MoCrC2Se2 (P2/m)

The starting structure is that of CrSb2 (Pnnm), with half of the Cr replaced by Mo and Sb replaced by equal parts of C and Se in one ordered arrangement.

How was it computed?
Structure relaxed by LDA in the program GPAW. Relaxed separately: the machine-learned potential SevenNet-0.

Computing times, on virtual CPUs of a shared server
Method | k-points | One run
LDA (GPAW) | 8×12×7 | 2.3 min on 6 CPUs
r2SCAN (VASP) | 8×12×7 | not given
SevenNet-0 | n/a | under 1 s on 1 CPU
One run is the wall time to compute the 6-atom cell from scratch, at fixed geometry with those k-points, plus any analysis of its bands, orbitals and charges, which differs between methods.

A machine-learned potential finds that this structure, once disturbed, distorts and gains at least 101 meV per atom. The density of states is a broadened average over interpolated bands, and can be 20% or more from the value at the Fermi level itself. The properties listed below are for a state with no moment on Cr. The formation energy's elemental references include diamond-cubic C.

Where are the atoms?
The crystal is monoclinic (P2/m). Its primitive cell in POSCAR format:
MoCrC2Se2
1.0
4.9318 0 -0.6845
0 3.018 0
-0.7883 0 5.7233
C Cr Se Mo
2 1 2 1
Direct
0.7392 0 0.6998
0.2608 0 0.3002
0 0 0
0.7283 0.5 0.1638
0.2717 0.5 0.8362
0.5 0.5 0.5

What is known of its stability?
At 0 K, SevenNet-0 finds it unstable, with imaginary vibration at the zone centre (down to 66i cm⁻¹). In LDA it is unstable against its elements.

What does the calculation predict?
Property | LDA | SevenNet-0
Formation energy (eV/atom) | 0.572 | 0.646
Volume per atom (Å³) | 13.93 | 14.68
Bulk modulus (GPa) | n/a | 104
Density of states at E_F (states/eV per atom) | 0.47 | n/a

It has no band gap in LDA, and the states at the Fermi level are mainly Cr d and Mo d.